Relaxed structures: Ti2InN

In Ti2InN, one In atom in 7 was replaced by Al, Ga or Sn. All runs used one cell of 28 atoms, in which the atoms and the lattice relaxed.

Ti2InN (R-3m), relaxed in r2SCAN+SOC:
{"group": "R-3m", "cell": {"a": 3.069, "c": 21.1}, "sites": [["In", "3a", 0, 0, 0], ["N", "3b", 0, 0, 0.5], ["Ti", "6c", 0, 0, 0.2195]]}

Ti2InN (R-3m), relaxed in HSEsol:
{"group": "R-3m", "cell": {"a": 3.015, "c": 21.018}, "sites": [["In", "3a", 0, 0, 0], ["N", "3b", 0, 0, 0.5], ["Ti", "6c", 0, 0, 0.2198]]}

Al substituting for In in Ti2InN (R-3m), 1 in 7, relaxed in r2SCAN:
{"group": "R-3", "cell": {"a": 8.074, "c": 21.086}, "sites": [["Al", "3a", 0, 0, 0], ["In", "18f", 0.0516, 0.8084, 0.6665], ["N", "3b", 0, 0, 0.5], ["N", "18f", 0.0469, 0.8088, 0.167], ["Ti", "6c", 0, 0, 0.2203], ["Ti", "18f", 0.0473, 0.8123, 0.8871], ["Ti", "18f", 0.0484, 0.8099, 0.447]]}

Al substituting for In in Ti2InN (R-3m), 1 in 7, relaxed in PBEsol:
{"group": "R-3", "cell": {"a": 8.031, "c": 20.89}, "sites": [["Al", "3a", 0, 0, 0], ["In", "18f", 0.0512, 0.8085, 0.6665], ["N", "3b", 0, 0, 0.5], ["N", "18f", 0.047, 0.8089, 0.167], ["Ti", "6c", 0, 0, 0.2201], ["Ti", "18f", 0.0473, 0.8117, 0.8867], ["Ti", "18f", 0.0482, 0.8098, 0.4472]]}

Al substituting for In in Ti2InN (R-3m), 1 in 7, relaxed in r2SCAN+SOC:
{"group": "R-3", "cell": {"a": 8.071, "c": 21.087}, "sites": [["Al", "3a", 0, 0, 0], ["In", "18f", 0.0515, 0.8083, 0.6665], ["N", "3b", 0, 0, 0.5], ["N", "18f", 0.0469, 0.8089, 0.167], ["Ti", "6c", 0, 0, 0.2204], ["Ti", "18f", 0.0473, 0.8124, 0.8871], ["Ti", "18f", 0.0484, 0.8098, 0.447]]}

Al substituting for In in Ti2InN (R-3m), 1 in 7, relaxed in HSE06:
{"group": "R-3", "cell": {"a": 8.01, "c": 21.13}, "sites": [["Al", "3a", 0, 0, 0], ["In", "18f", 0.0513, 0.2429, 0.6666], ["N", "3b", 0, 0, 0.5], ["N", "18f", 0.0471, 0.2382, 0.167], ["Ti", "6c", 0, 0, 0.2202], ["Ti", "18f", 0.0474, 0.2352, 0.8871], ["Ti", "18f", 0.0482, 0.2383, 0.447]]}

Al substituting for In in Ti2InN (R-3m), 1 in 7, relaxed in HSEsol:
{"group": "R-3", "cell": {"a": 7.945, "c": 20.96}, "sites": [["Al", "3a", 0, 0, 0], ["In", "18f", 0.0511, 0.2427, 0.6666], ["N", "3b", 0, 0, 0.5], ["N", "18f", 0.0471, 0.2382, 0.167], ["Ti", "6c", 0, 0, 0.2203], ["Ti", "18f", 0.0473, 0.2354, 0.8871], ["Ti", "18f", 0.0481, 0.2383, 0.4468]]}

Ga substituting for In in Ti2InN (R-3m), 1 in 7, relaxed in r2SCAN:
{"group": "R-3", "cell": {"a": 8.08, "c": 21.014}, "sites": [["Ga", "3a", 0, 0, 0], ["In", "18f", 0.0512, 0.8089, 0.6665], ["N", "3b", 0, 0, 0.5], ["N", "18f", 0.0466, 0.8086, 0.1668], ["Ti", "6c", 0, 0, 0.2202], ["Ti", "18f", 0.0473, 0.8122, 0.8874], ["Ti", "18f", 0.0489, 0.81, 0.447]]}

Ga substituting for In in Ti2InN (R-3m), 1 in 7, relaxed in PBEsol:
{"group": "R-3", "cell": {"a": 8.035, "c": 20.82}, "sites": [["Ga", "3a", 0, 0, 0], ["In", "18f", 0.0511, 0.809, 0.6666], ["N", "3b", 0, 0, 0.5], ["N", "18f", 0.0466, 0.8086, 0.1668], ["Ti", "6c", 0, 0, 0.2199], ["Ti", "18f", 0.0472, 0.8118, 0.8871], ["Ti", "18f", 0.0487, 0.81, 0.4472]]}

Ga substituting for In in Ti2InN (R-3m), 1 in 7, relaxed in r2SCAN+SOC:
{"group": "R-3", "cell": {"a": 8.077, "c": 21.013}, "sites": [["Ga", "3a", 0, 0, 0], ["In", "18f", 0.0511, 0.8089, 0.6665], ["N", "3b", 0, 0, 0.5], ["N", "18f", 0.0466, 0.8087, 0.1668], ["Ti", "6c", 0, 0, 0.2202], ["Ti", "18f", 0.0473, 0.8122, 0.8875], ["Ti", "18f", 0.0488, 0.8099, 0.447]]}

Ga substituting for In in Ti2InN (R-3m), 1 in 7, relaxed in HSE06:
{"group": "R-3", "cell": {"a": 8.014, "c": 21.07}, "sites": [["Ga", "3a", 0, 0, 0], ["In", "18f", 0.051, 0.8088, 0.6666], ["N", "3b", 0, 0, 0.5], ["N", "18f", 0.0468, 0.8087, 0.1669], ["Ti", "6c", 0, 0, 0.2201], ["Ti", "18f", 0.0474, 0.8122, 0.8874], ["Ti", "18f", 0.0486, 0.8101, 0.447]]}

Ga substituting for In in Ti2InN (R-3m), 1 in 7, relaxed in HSEsol:
{"group": "R-3", "cell": {"a": 7.949, "c": 20.894}, "sites": [["Ga", "3a", 0, 0, 0], ["In", "18f", 0.051, 0.8088, 0.6666], ["N", "3b", 0, 0, 0.5], ["N", "18f", 0.0468, 0.8087, 0.1668], ["Ti", "6c", 0, 0, 0.2202], ["Ti", "18f", 0.0474, 0.812, 0.8875], ["Ti", "18f", 0.0485, 0.8101, 0.4468]]}

Sn substituting for In in Ti2InN (R-3m), 1 in 7, relaxed in r2SCAN:
{"group": "R-3", "cell": {"a": 8.128, "c": 21.07}, "sites": [["In", "18f", 0.046, 0.2362, 0.6665], ["N", "3b", 0, 0, 0.5], ["N", "18f", 0.0472, 0.2376, 0.1665], ["Sn", "3a", 0, 0, 0], ["Ti", "6c", 0, 0, 0.2198], ["Ti", "18f", 0.048, 0.2383, 0.8867], ["Ti", "18f", 0.0485, 0.2385, 0.4474]]}

Sn substituting for In in Ti2InN (R-3m), 1 in 7, relaxed in PBEsol:
{"group": "R-3", "cell": {"a": 8.139, "c": 20.689}, "sites": [["In", "18f", 0.0462, 0.2363, 0.6666], ["N", "3b", 0, 0, 0.5], ["N", "18f", 0.0472, 0.2377, 0.1665], ["Sn", "3a", 0, 0, 0], ["Ti", "6c", 0, 0, 0.2186], ["Ti", "18f", 0.0478, 0.2384, 0.8856], ["Ti", "18f", 0.0483, 0.2385, 0.4484]]}

Sn substituting for In in Ti2InN (R-3m), 1 in 7, relaxed in r2SCAN+SOC:
{"group": "R-3", "cell": {"a": 8.123, "c": 21.076}, "sites": [["In", "18f", 0.046, 0.8098, 0.6665], ["N", "3b", 0, 0, 0.5], ["N", "18f", 0.0472, 0.8096, 0.1665], ["Sn", "3a", 0, 0, 0], ["Ti", "6c", 0, 0, 0.2199], ["Ti", "18f", 0.048, 0.8098, 0.8868], ["Ti", "18f", 0.0485, 0.8099, 0.4473]]}

Sn substituting for In in Ti2InN (R-3m), 1 in 7, relaxed in HSE06:
{"group": "R-3", "cell": {"a": 8.054, "c": 21.136}, "sites": [["In", "18f", 0.0461, 0.8097, 0.6665], ["N", "3b", 0, 0, 0.5], ["N", "18f", 0.0473, 0.8096, 0.1666], ["Sn", "3a", 0, 0, 0], ["Ti", "6c", 0, 0, 0.2199], ["Ti", "18f", 0.0482, 0.8101, 0.8868], ["Ti", "18f", 0.0485, 0.8102, 0.4473]]}

Sn substituting for In in Ti2InN (R-3m), 1 in 7, relaxed in HSEsol:
{"group": "R-3", "cell": {"a": 7.989, "c": 20.958}, "sites": [["In", "18f", 0.046, 0.8097, 0.6666], ["N", "3b", 0, 0, 0.5], ["N", "18f", 0.0473, 0.8096, 0.1666], ["Sn", "3a", 0, 0, 0], ["Ti", "6c", 0, 0, 0.22], ["Ti", "18f", 0.0481, 0.81, 0.8869], ["Ti", "18f", 0.0485, 0.8102, 0.4471]]}
